Relaxed structures: Ti2InC

In Ti2InC, every Ti atom was replaced by V, Zr or Hf. Each began in the structure of Ti2InC, and the atoms and the lattice relaxed within its symmetry.

Zr2InC (P63/mmc), held on the lattice of Ti2InC, relaxed in PBEsol (VASP):
{"group": "P6_3/mmc", "cell": {"a": 3.109, "c": 14.031}, "sites": [["C", "2a", 0, 0, 0], ["In", "2d", "1/3", "2/3", 0.75], ["Zr", "4f", "1/3", "2/3", 0.0873]]}
